Relaxed structures: Ag

A uniaxial stress strained pure Ag along [110]. Positive strain is tensile. The atoms and the rest of the lattice relaxed, so that the only stress is the imposed one.

Ag (Fm-3m), -2% uniaxial strain along [110], relaxed in r2SCAN (our DFT code):
{"group": "Immm", "cell": {"a": 2.844, "b": 2.898, "c": 4.169}, "sites": [["Ag", "2a", 0, 0, 0]]}

Ag (Fm-3m), -2% uniaxial strain along [110], relaxed in PBEsol (our DFT code):
{"group": "Immm", "cell": {"a": 2.809, "b": 2.859, "c": 4.123}, "sites": [["Ag", "2a", 0, 0, 0]]}

Ag (Fm-3m), -2% uniaxial strain along [110], relaxed in LDA (VASP):
{"group": "Immm", "cell": {"a": 2.774, "b": 2.824, "c": 4.072}, "sites": [["Ag", "2a", 0, 0, 0]]}

Ag (Fm-3m), -2% uniaxial strain along [110], relaxed in WC (SIESTA):
{"group": "Immm", "cell": {"a": 2.821, "b": 2.866, "c": 4.15}, "sites": [["Ag", "2a", 0, 0, 0]]}

Ag (Fm-3m), -1% uniaxial strain along [110], relaxed in r2SCAN (our DFT code):
{"group": "Immm", "cell": {"a": 2.873, "b": 2.898, "c": 4.141}, "sites": [["Ag", "2a", 0, 0, 0]]}

Ag (Fm-3m), -1% uniaxial strain along [110], relaxed in PBEsol (our DFT code):
{"group": "Immm", "cell": {"a": 2.838, "b": 2.858, "c": 4.098}, "sites": [["Ag", "2a", 0, 0, 0]]}

Ag (Fm-3m), -1% uniaxial strain along [110], relaxed in LDA (VASP):
{"group": "Immm", "cell": {"a": 2.802, "b": 2.824, "c": 4.043}, "sites": [["Ag", "2a", 0, 0, 0]]}

Ag (Fm-3m), +1% uniaxial strain along [110], relaxed in r2SCAN (our DFT code):
{"group": "Immm", "cell": {"a": 2.904, "b": 2.931, "c": 4.073}, "sites": [["Ag", "2a", 0, 0, 0]]}

Ag (Fm-3m), +2% uniaxial strain along [110], relaxed in r2SCAN (our DFT code):
{"group": "Immm", "cell": {"a": 2.907, "b": 2.96, "c": 4.039}, "sites": [["Ag", "2a", 0, 0, 0]]}

Ag (Fm-3m), +2% uniaxial strain along [110], relaxed in PBEsol (our DFT code):
{"group": "Immm", "cell": {"a": 2.876, "b": 2.924, "c": 3.982}, "sites": [["Ag", "2a", 0, 0, 0]]}

Ag (Fm-3m), +2% uniaxial strain along [110], relaxed in LDA (VASP):
{"group": "Immm", "cell": {"a": 2.842, "b": 2.887, "c": 3.93}, "sites": [["Ag", "2a", 0, 0, 0]]}

Ag (Fm-3m), +2% uniaxial strain along [110], relaxed in WC (SIESTA):
{"group": "Immm", "cell": {"a": 2.896, "b": 2.937, "c": 3.991}, "sites": [["Ag", "2a", 0, 0, 0]]}

Ag (Fm-3m), +2% uniaxial strain along [110], other dimensions held, relaxed in r2SCAN (our DFT code):
{"group": "Immm", "cell": {"a": 2.902, "b": 2.96, "c": 4.105}, "sites": [["Ag", "2a", 0, 0, 0]]}

Ag (Fm-3m), +2% uniaxial strain along [110], other dimensions held, relaxed in PBEsol (our DFT code):
{"group": "Immm", "cell": {"a": 2.867, "b": 2.924, "c": 4.054}, "sites": [["Ag", "2a", 0, 0, 0]]}

Ag (Fm-3m), +2% uniaxial strain along [110], other dimensions held, relaxed in LDA (VASP):
{"group": "Immm", "cell": {"a": 2.831, "b": 2.887, "c": 4.003}, "sites": [["Ag", "2a", 0, 0, 0]]}

Ag (Fm-3m), +2% uniaxial strain along [110], other dimensions held, relaxed in WC (SIESTA):
{"group": "Immm", "cell": {"a": 2.879, "b": 2.937, "c": 4.072}, "sites": [["Ag", "2a", 0, 0, 0]]}
